Computed properties of RuW3Ni2Co2Al8 (Fmmm)

This crystal was derived from Ru2NiCuAl4 (Pmmm; itself made from AlCu by substitution) by replacing 75% of the Ru by W in an ordered pattern, then replacing Cu by Co.

Method
We optimised the atoms and lattice with plane-wave r2SCAN in our DFT code, keeping the symmetry. For comparison we relaxed it with PBEsol (our DFT code), the machine-learned potential MACE-MPA-0 and BEEF-vdW (VASP).

Computing times, on virtual CPUs of a shared AMD EPYC server
Method | k-points | One run
r2SCAN (our DFT code) | 6×6×6 | 1.9 min on 1 CPU
PBEsol (our DFT code) | 6×6×6 | 79 s on 1 CPU
BEEF-vdW (VASP) | 6×6×6 | not given
r2SCAN+rVV10 (our DFT code) | 6×6×6 | 64 s on 1 CPU
MACE-MPA-0 | n/a | under 1 s on 1 CPU
One run is the wall time to compute the 16-atom cell from scratch, at fixed geometry with those k-points, plus any analysis of its bands, orbitals and charges, which differs between methods.

r2SCAN: This metal's shear constants change too much with the k-mesh or smearing to give. The properties listed below are for a state with no moment on Co or Ni. BEEF-vdW is a GGA with nonlocal correlation for dispersion forces, fitted with surface chemistry in mind. The density of states is a broadened average over interpolated bands, and can be 20% or more from the value at the Fermi level itself.

Structure
Orthorhombic, Fmmm (No. 69), with a = 5.998 Å, b = 11.277 Å, c = 12.416 Å
Al 32p (0.261, 0.1221, 0.1390)
Ni 8c (0, 1/4, 1/4)
Co 8i (0, 0, 0.2471)
W 8h (0, 0.2391, 0), 4a (0, 0, 0)
Ru 4b (0, 0, 1/2)

Stability
At 0 K, PBEsol finds it unstable, with imaginary vibration at the zone centre (down to 47i cm⁻¹).

Properties
Formation energy (eV/atom): r2SCAN gives −0.288, PBEsol gives −0.301, MACE-MPA-0 gives −0.333, BEEF-vdW gives −0.310
Volume per atom (Å³): r2SCAN gives 13.12, PBEsol gives 13.07, MACE-MPA-0 gives 13.28, BEEF-vdW gives 13.50
Bulk modulus (GPa): r2SCAN gives 190, PBEsol gives 189
Density of states within 0.4 eV of E_F (states/eV per atom): r2SCAN gives 0.61, PBEsol gives 0.64, BEEF-vdW gives 0.66
Shear modulus (GPa): PBEsol gives 63
Debye temperature from elasticity (K): PBEsol gives 381
Highest phonon at Γ (cm⁻¹): PBEsol gives 384, MACE-MPA-0 gives 344

It has no band gap in r2SCAN.